Relaxed structures: SrPbTi2O6

In SrPbTi2O6, every Ti atom was replaced by Zr, Nb, Sn or Hf. Each began in the structure of SrPbTi2O6, and the atoms and the lattice relaxed within its symmetry.

SrPbNb2O6 (P4/mmm), relaxed in PBEsol (VASP):
{"group": "P4/mmm", "cell": {"a": 4.022, "c": 8.076}, "sites": [["Nb", "2h", 0.5, 0.5, 0.2526], ["O", "1c", 0.5, 0.5, 0], ["O", "1d", 0.5, 0.5, 0.5], ["O", "4i", 0, 0.5, 0.2566], ["Pb", "1a", 0, 0, 0], ["Sr", "1b", 0, 0, 0.5]]}

SrPbHf2O6 (P4/mmm), held on the lattice of SrPbTi2O6, relaxed in PBEsol (VASP):
{"group": "P4/mmm", "cell": {"a": 3.908, "c": 7.822}, "sites": [["Hf", "2h", 0.5, 0.5, 0.2507], ["O", "1c", 0.5, 0.5, 0], ["O", "1d", 0.5, 0.5, 0.5], ["O", "4i", 0, 0.5, 0.2582], ["Pb", "1a", 0, 0, 0], ["Sr", "1b", 0, 0, 0.5]]}
